Relaxed structures: Al2NP

In strained Al2NP, one Al atom in 18 (4-fold site) was replaced by Si or Cd. All runs used one cell of 36 atoms, in which the atoms and the lattice normal to the strained plane relaxed.

Al2NP (P3m1), under -2% of biaxial strain in the (0001) plane (on the ordered crystal's own axes), relaxed in PBEsol (Quantum ESPRESSO):
{"group": "P3m1", "cell": {"a": 3.39, "c": 5.82}, "sites": [["Al", "1a", 0, 0, 0.551], ["Al", "1b", "1/3", "2/3", 0.9637], ["N", "1a", 0, 0, 0.8778], ["P", "1b", "1/3", "2/3", 0.3675]]}

Si substituting for Al (4-fold site) in Al2NP (P3m1), under -2% of biaxial strain in the (0001) plane (on the ordered crystal's own axes), 1 in 18, spin-polarized, relaxed in PBEsol (Quantum ESPRESSO):
{"group": "R3m", "cell": {"a": 10.171, "c": 17.467}, "sites": [["Al", "3a", 0, 0, 0.5174], ["Al", "3a", 0, 0, 0.8524], ["Al", "9b", 0.1084, 0.5542, 0.9843], ["Al", "9b", 0.1108, 0.2217, 0.6548], ["Al", "9b", 0.1109, 0.2218, 0.9886], ["Al", "18c", 0.0055, 0.3352, 0.5181], ["N", "3a", 0, 0, 0.2837], ["N", "3a", 0, 0, 0.6259], ["N", "3a", 0, 0, 0.9616], ["N", "18c", 0.0021, 0.3342, 0.6266], ["P", "9b", 0.1099, 0.2197, 0.4529], ["P", "9b", 0.1104, 0.2207, 0.1266], ["P", "9b", 0.1107, 0.2214, 0.7894], ["Si", "3a", 0, 0, 0.1804]]}

Cd substituting for Al (4-fold site) in Al2NP (P3m1), under -2% of biaxial strain in the (0001) plane (on the ordered crystal's own axes), 1 in 18, relaxed in PBEsol (Quantum ESPRESSO):
{"group": "R3m", "cell": {"a": 10.171, "c": 17.737}, "sites": [["Al", "3a", 0, 0, 0.5185], ["Al", "3a", 0, 0, 0.8482], ["Al", "9b", 0.1099, 0.2198, 0.3259], ["Al", "9b", 0.1103, 0.5552, 0.3198], ["Al", "9b", 0.1105, 0.5552, 0.6512], ["Al", "18c", 0, 0.3287, 0.1845], ["Cd", "3a", 0, 0, 0.1867], ["N", "3a", 0, 0, 0.3097], ["N", "3a", 0, 0, 0.6263], ["N", "3a", 0, 0, 0.9556], ["N", "18c", 0.0011, 0.3317, 0.2917], ["P", "9b", 0.1005, 0.5503, 0.7818], ["P", "9b", 0.1081, 0.554, 0.1262], ["P", "9b", 0.1091, 0.5546, 0.4545]]}
